Relaxed structures: Co7Ag3

In Co7Ag3, a fraction x of the Ag atoms was replaced by Cu. Every composition used one cell of 10 atoms with 3 of these sites, and the atoms and the lattice relaxed.

Co7Ag3 (Amm2), spin-polarized, relaxed in PBEsol (VASP):
{"group": "Amm2", "cell": {"a": 4.076, "b": 2.586, "c": 23.666}, "sites": [["Ag", "2a", 0, 0, 0.3292], ["Ag", "2a", 0, 0, 0.5244], ["Ag", "2b", 0.5, 0, 0.078], ["Co", "2a", 0, 0, 0.148], ["Co", "2a", 0, 0, 0.7323], ["Co", "2a", 0, 0, 0.9267], ["Co", "2b", 0.5, 0, 0.2624], ["Co", "2b", 0.5, 0, 0.4533], ["Co", "2b", 0.5, 0, 0.6767], ["Co", "2b", 0.5, 0, 0.8689]]}

Co7CuAg2 (Amm2), spin-polarized, relaxed in PBEsol (VASP):
{"group": "Amm2", "cell": {"a": 3.994, "b": 2.544, "c": 23.513}, "sites": [["Ag", "2a", 0, 0, 0.4797], ["Ag", "2b", 0.5, 0, 0.9196], ["Co", "2a", 0, 0, 0.0797], ["Co", "2a", 0, 0, 0.2608], ["Co", "2a", 0, 0, 0.8473], ["Co", "2b", 0.5, 0, 0.1398], ["Co", "2b", 0.5, 0, 0.3191], ["Co", "2b", 0.5, 0, 0.5526], ["Co", "2b", 0.5, 0, 0.7316], ["Cu", "2a", 0, 0, 0.6698]]}

Co7Cu2Ag (Amm2), spin-polarized, relaxed in PBEsol (VASP):
{"group": "Amm2", "cell": {"a": 4.028, "b": 2.507, "c": 22.254}, "sites": [["Ag", "2a", 0, 0, 0.4686], ["Co", "2a", 0, 0, 0.074], ["Co", "2a", 0, 0, 0.2656], ["Co", "2a", 0, 0, 0.8573], ["Co", "2b", 0.5, 0, 0.1365], ["Co", "2b", 0.5, 0, 0.3272], ["Co", "2b", 0.5, 0, 0.5433], ["Co", "2b", 0.5, 0, 0.7339], ["Cu", "2a", 0, 0, 0.6693], ["Cu", "2b", 0.5, 0, 0.9242]]}

Co7Cu3 (Amm2), spin-polarized, relaxed in r2SCAN (VASP):
{"group": "Amm2", "cell": {"a": 4.047, "b": 2.481, "c": 21.84}, "sites": [["Co", "2a", 0, 0, 0.1368], ["Co", "2a", 0, 0, 0.7322], ["Co", "2a", 0, 0, 0.9322], ["Co", "2b", 0.5, 0, 0.2664], ["Co", "2b", 0.5, 0, 0.4635], ["Co", "2b", 0.5, 0, 0.6688], ["Co", "2b", 0.5, 0, 0.8672], ["Cu", "2a", 0, 0, 0.3325], ["Cu", "2a", 0, 0, 0.5337], ["Cu", "2b", 0.5, 0, 0.0667]]}

Co7Cu3 (Amm2), spin-polarized, relaxed in PBEsol (VASP):
{"group": "Amm2", "cell": {"a": 4.007, "b": 2.454, "c": 21.622}, "sites": [["Co", "2a", 0, 0, 0.1366], ["Co", "2a", 0, 0, 0.7322], ["Co", "2a", 0, 0, 0.9324], ["Co", "2b", 0.5, 0, 0.2661], ["Co", "2b", 0.5, 0, 0.4637], ["Co", "2b", 0.5, 0, 0.6689], ["Co", "2b", 0.5, 0, 0.867], ["Cu", "2a", 0, 0, 0.3325], ["Cu", "2a", 0, 0, 0.5329], ["Cu", "2b", 0.5, 0, 0.0675]]}
